Tetragonal K3Ag2MnF9 from first principles

The starting structure is that of K3MgCu2F9 (P4/mmm), with Mg replaced by Mn, and Cu replaced by Ag.

Method
VASP relaxed the atoms and the lattice in PBE+U, with PBE PAW potentials (F, K_sv, Mn_pv, Ag), a 520 eV cutoff, Gaussian smearing of 0.05 eV, U = 3.9 eV on Mn d and 5×5×2 k-points along the computed cell's own vectors. r2SCAN was run once at that geometry, with no U, from the same starting spins. The spins are collinear and spin–orbit coupling is left out, so no moment has an orbital part. An atom's moment is the part within a sphere round it, so the atoms' moments needn't add up to the cell's. In a test, such moments on V to Ni lay typically 0.2 to 0.4 μB from measured ordered moments.

Computing times, on virtual CPUs of a shared server
Method | k-points | Work | Runs | Total CPU time
PBE+U (VASP) | 5×5×2 | 1 cell of 15 atoms, relaxed | 5 | 91 min
r2SCAN (VASP) | 5×5×2 | 1 cell of 15 atoms, fixed geometry | 1 | 2.8 h
A total includes any relaxation, mostly from another method's geometry, and further runs for band edges, spin states, other properties or references, whose cells and meshes can differ.

In a metal, r2SCAN tends to overstate moments. The PBE+U formation energy is against the pure elements, each relaxed by the same method but with no U on Mn. It includes the fitted corrections of Wang et al. (2021) that the Materials Project uses: −0.462 eV for each F and −1.668 eV for each Mn. In a test on known compounds, such values lay typically 0.05 eV per atom from measured enthalpies, and over 0.18 in one case of ten. It doesn't show whether the crystal is stable against other compounds.

Structure
The crystal is tetragonal (P4/mmm). Its 15-atom cell in JSON:
{"lattice_angstrom": [[4.3253, 0.0, 0.0], [0.0, 4.3253, 0.0], [0.0, 0.0, 13.2279]], "species": ["F", "F", "F", "F", "F", "F", "F", "F", "F", "K", "K", "K", "Mn", "Ag", "Ag"], "fractional": [[0.5, 0.0, 0.0], [0.5, 0.0, 0.3237], [0.5, 0.0, 0.6763], [0.5, 0.5, 0.8515], [0.5, 0.5, 0.1485], [0.5, 0.5, 0.5], [0.0, 0.5, 0.0], [0.0, 0.5, 0.3237], [0.0, 0.5, 0.6763], [0.0, 0.0, 0.829], [0.0, 0.0, 0.171], [0.0, 0.0, 0.5], [0.5, 0.5, 0.0], [0.5, 0.5, 0.3282], [0.5, 0.5, 0.6718]]}

Spin moments in μB, in the same order of atoms:
PBE+U: 0.02 0.00 0.00 −0.02 −0.02 0.00 0.02 0.00 0.00 0.00 0.00 0.00 4.43 −0.01 −0.01
r2SCAN: 0.04 0.00 0.00 0.00 0.00 0.00 0.04 0.00 0.00 0.00 0.00 0.00 4.29 0.01 0.01

Results
Property | Method and value
Net spin moment of the 15-atom cell | PBE+U gives 4.60 μB, r2SCAN gives 4.59 μB
Formation energy | PBE+U gives −2.447 eV/atom
Volume | PBE+U gives 16.50 Å³ per atom

In PBE+U the state given has parallel spins, and no gap or one of under 0.1 eV. Its spins started with sizes of 5 μB on Mn. The crystal was relaxed from a start with parallel spins. No other order was tried, so the true one is left open. The relaxation kept the symmetry of the atoms and their starting spins. Any distortions of under 0.02 Å were then averaged out.